Hexagonal Zr3Ti3CoSeS from first principles

This crystal was built from Zr3Ti3CoSe2 (P-62m) by replacing 50% of the Se by S in an ordered pattern.

We optimised the atoms and lattice with plane-wave r2SCAN in our DFT code, keeping the symmetry. For comparison we relaxed it with the hybrid HSE06 (our DFT code) and PBEsol (our DFT code).

Computing times, on virtual CPUs of a shared AMD EPYC server
Method | k-points | One run
r2SCAN (our DFT code) | 5×5×8 | 62 s on 1 CPU
PBEsol (our DFT code) | 5×5×8 | 25 s on 1 CPU
LAK (VASP) | 5×5×8 | not given
HSE06 (our DFT code) | 5×5×8 | 1.9 min on 4 CPUs
PBEsol+DMFT (w2dynamics) | 12×6×6 | not given
One run is the wall time to compute the 9-atom cell from scratch, at fixed geometry with those k-points, plus any analysis of its bands, orbitals and charges, which differs between methods. DMFT's k-points and times are for primitive cells, which can have fewer atoms, and one run covers its bands and all the iterations of its loop.

The properties listed below are for a state with no moment on Co. The formation energy's elemental references include the S8 molecule. HSE06 tends to make a metal's bands too wide and its moments too large, so a GGA is often nearer to measurement. The density of states is a broadened average over interpolated bands, and can be 20% or more from the value at the Fermi level itself.

The crystal is hexagonal (P-6). Its primitive cell in extended XYZ format, in Å:
9
Lattice="7.0686 0 0 -3.5343 6.1216 0 0 0 3.4805" pbc="T T T"
Ti 6.198 1.463 1.74
Ti 1.702 0.023 1.74
Ti 2.703 4.636 1.74
Co 0 0 0
S 3.534 2.041 1.74
Se 0 4.081 1.74
Zr 4.947 3.544 0
Zr 4.13 0.065 0
Zr 1.526 2.512 0

At 0 K, PBEsol finds no imaginary vibration at the zone centre.

Property | Method and value
Formation energy (eV/atom) | r2SCAN gives −0.867, HSE06 gives −0.809, PBEsol gives −0.894
Volume per atom (Å³) | r2SCAN gives 16.73, HSE06 gives 16.51, PBEsol gives 16.23
Bulk modulus (GPa) | r2SCAN gives 144, HSE06 gives 149, PBEsol gives 150
Density of states within 0.4 eV of E_F (states/eV per atom) | r2SCAN gives 0.74, HSE06 gives 0.49, PBEsol gives 0.82
Shear modulus (GPa) | r2SCAN gives 81, HSE06 gives 89, PBEsol gives 81
Debye temperature from elasticity (K) | r2SCAN gives 458, HSE06 gives 478, PBEsol gives 457

It has no band gap in r2SCAN, and the states at the Fermi level are mainly Ti d and Zr d. It has none in HSE06 either. Dynamical mean-field theory (PBEsol+DMFT in w2dynamics; U = 7.3 eV and J = 0.88 eV on Co d; U = 3.7 eV and J = 0.57 eV on Ti d; a static U of 3 eV on S p and 3 eV on Se p) describes the paramagnet at 600 K. Such results depend on U and J, and some true Mott insulators stay metals. The paramagnet is a Fermi liquid. It has a mass enhancement of 1.1 and no large unscreened d moment.